Crystal record: NbWReMoS8 (Pmm2)

NbWReMoS8 was derived from NbWMo2S8 (Pmm2; itself made from MoS2 by substitution) by replacing 50% of the Mo by Re in an ordered pattern.

How was it computed?
rev-vdW-DF2: plane-wave DFT (VASP), gave the structure
r2SCAN: meta-GGA DFT (VASP), at the rev-vdW-DF2 geometry

Computing times, on virtual CPUs of a shared server
Method | k-points | One run
rev-vdW-DF2 (VASP) | 10×3×6 | 2.3 min on 8 CPUs
r2SCAN (VASP) | 10×3×6 | 3.6 min on 4 CPUs
One run is the wall time to compute the 12-atom cell from scratch, at fixed geometry with those k-points, plus any analysis of its bands, orbitals and charges, which differs between methods.

Spin-orbit coupling is left out of the properties listed below, though the crystal holds Re and W. The formation energy's elemental references include the S8 molecule.

Where are the atoms?
The crystal is orthorhombic, Pmm2 (No. 25), with a = 3.181 Å, b = 12.367 Å, c = 5.511 Å. Its sites are S 2g (0, 0.3732, 0.169), 2h (1/2, 0.1265, 0.325), 2h (1/2, 0.3731, 0.668), 2g (0, 0.1300, 0.839); Nb 1c (1/2, 0, 0.665); Re 1a (0, 0, 0.162); Mo 1b (0, 1/2, 0.834); W 1d (1/2, 1/2, 0.336). Nb has 6 S at 2.44 to 2.46 Å; Re has 6 S at 2.40 Å; Mo has 6 S at 2.41 to 2.42 Å.

What is known of its stability?
Its rev-vdW-DF2 energy of mixing from NbWMo2S8 and NbWRe2S8 in the Pmm2 structure is −62 meV/atom.

What does the calculation predict?
Property | rev-vdW-DF2 | r2SCAN
Band gap (eV) | 0.64 | 0.76
Formation energy (eV/atom) | −1.023 | n/a
Volume per atom (Å³) | 18.07 | n/a
Harmonic-mean electron mass (m_e) | 0.650 | 0.659
Harmonic-mean hole mass (m_e) | 0.78 | 0.74

In rev-vdW-DF2 the gap is indirect; the conduction edge is mainly Re d and S p. The tight-binding model GFN1-xTB disagrees on the harmonic-mean hole mass, giving 1.51 m_e.